Relaxed structures: GeN2

In GeN2, one Ge atom in 8 was replaced by Ti, W or Ir. All runs used one cell of 24 atoms, in which the atoms and the lattice relaxed.

GeN2 (Pa-3), relaxed in r2SCAN+rVV10:
{"group": "Pa-3", "cell": {"a": 4.67}, "sites": [["Ge", "4a", 0, 0, 0], ["N", "8c", 0.0899, 0.5899, 0.9101]]}

Ti substituting for Ge in GeN2 (Pa-3), 1 in 8, relaxed in r2SCAN:
{"group": "R-3", "cell": {"a": 6.665, "c": 16.272}, "sites": [["Ge", "3b", 0, 0, 0.5], ["Ge", "9d", 0, 0.5, 0.5], ["Ge", "9e", 0, 0.5, 0], ["N", "6c", 0, 0, 0.205], ["N", "6c", 0, 0, 0.2943], ["N", "18f", 0.0471, 0.775, 0.5682], ["N", "18f", 0.0486, 0.7708, 0.0694], ["Ti", "3a", 0, 0, 0]]}

Ti substituting for Ge in GeN2 (Pa-3), 1 in 8, relaxed in PBEsol:
{"group": "R-3", "cell": {"a": 6.672, "c": 16.281}, "sites": [["Ge", "3b", 0, 0, 0.5], ["Ge", "9d", 0, 0.5, 0.5], ["Ge", "9e", 0, 0.5, 0], ["N", "6c", 0, 0, 0.2056], ["N", "6c", 0, 0, 0.2937], ["N", "18f", 0.0484, 0.7757, 0.5684], ["N", "18f", 0.0505, 0.7729, 0.0693], ["Ti", "3a", 0, 0, 0]]}

Ti substituting for Ge in GeN2 (Pa-3), 1 in 8, relaxed in r2SCAN+rVV10:
{"group": "R-3", "cell": {"a": 6.652, "c": 16.241}, "sites": [["Ge", "3b", 0, 0, 0.5], ["Ge", "9d", 0, 0.5, 0.5], ["Ge", "9e", 0, 0.5, 0], ["N", "6c", 0, 0, 0.2049], ["N", "6c", 0, 0, 0.2944], ["N", "18f", 0.0468, 0.7748, 0.5682], ["N", "18f", 0.0484, 0.7706, 0.0693], ["Ti", "3a", 0, 0, 0]]}

W substituting for Ge in GeN2 (Pa-3), 1 in 8, spin-polarized, relaxed in r2SCAN:
{"group": "R-3", "cell": {"a": 6.688, "c": 16.383}, "sites": [["Ge", "3b", 0, 0, 0.5], ["Ge", "9d", 0, 0.5, 0.5], ["Ge", "9e", 0, 0.5, 0], ["N", "6c", 0, 0, 0.2052], ["N", "6c", 0, 0, 0.2941], ["N", "18f", 0.0452, 0.2701, 0.568], ["N", "18f", 0.05, 0.2793, 0.0705], ["W", "3a", 0, 0, 0]]}

W substituting for Ge in GeN2 (Pa-3), 1 in 8, spin-polarized, relaxed in PBEsol:
{"group": "R-3", "cell": {"a": 6.693, "c": 16.399}, "sites": [["Ge", "3b", 0, 0, 0.5], ["Ge", "9d", 0, 0.5, 0.5], ["Ge", "9e", 0, 0.5, 0], ["N", "6c", 0, 0, 0.2058], ["N", "6c", 0, 0, 0.2935], ["N", "18f", 0.0464, 0.2707, 0.5681], ["N", "18f", 0.0519, 0.2786, 0.0703], ["W", "3a", 0, 0, 0]]}

W substituting for Ge in GeN2 (Pa-3), 1 in 8, spin-polarized, relaxed in r2SCAN+rVV10:
{"group": "R-3", "cell": {"a": 6.674, "c": 16.352}, "sites": [["Ge", "3b", 0, 0, 0.5], ["Ge", "9d", 0, 0.5, 0.5], ["Ge", "9e", 0, 0.5, 0], ["N", "6c", 0, 0, 0.2051], ["N", "6c", 0, 0, 0.2942], ["N", "18f", 0.0449, 0.27, 0.568], ["N", "18f", 0.0497, 0.2793, 0.0705], ["W", "3a", 0, 0, 0]]}

Ir substituting for Ge in GeN2 (Pa-3), 1 in 8, relaxed in r2SCAN:
{"group": "R-3", "cell": {"a": 6.655, "c": 16.282}, "sites": [["Ge", "3b", 0, 0, 0.5], ["Ge", "9d", 0, 0.5, 0.5], ["Ge", "9e", 0, 0.5, 0], ["Ir", "3a", 0, 0, 0], ["N", "6c", 0, 0, 0.2049], ["N", "6c", 0, 0, 0.2942], ["N", "18f", 0.0469, 0.775, 0.5681], ["N", "18f", 0.0503, 0.7727, 0.0694]]}

Ir substituting for Ge in GeN2 (Pa-3), 1 in 8, relaxed in PBEsol:
{"group": "R-3", "cell": {"a": 6.66, "c": 16.289}, "sites": [["Ge", "3b", 0, 0, 0.5], ["Ge", "9d", 0, 0.5, 0.5], ["Ge", "9e", 0, 0.5, 0], ["Ir", "3a", 0, 0, 0], ["N", "6c", 0, 0, 0.2055], ["N", "6c", 0, 0, 0.2937], ["N", "18f", 0.0483, 0.7756, 0.5683], ["N", "18f", 0.0516, 0.7746, 0.0692]]}

Ir substituting for Ge in GeN2 (Pa-3), 1 in 8, relaxed in r2SCAN+rVV10:
{"group": "R-3", "cell": {"a": 6.642, "c": 16.249}, "sites": [["Ge", "3b", 0, 0, 0.5], ["Ge", "9d", 0, 0.5, 0.5], ["Ge", "9e", 0, 0.5, 0], ["Ir", "3a", 0, 0, 0], ["N", "6c", 0, 0, 0.2048], ["N", "6c", 0, 0, 0.2943], ["N", "18f", 0.0466, 0.7748, 0.5681], ["N", "18f", 0.0501, 0.7725, 0.0694]]}
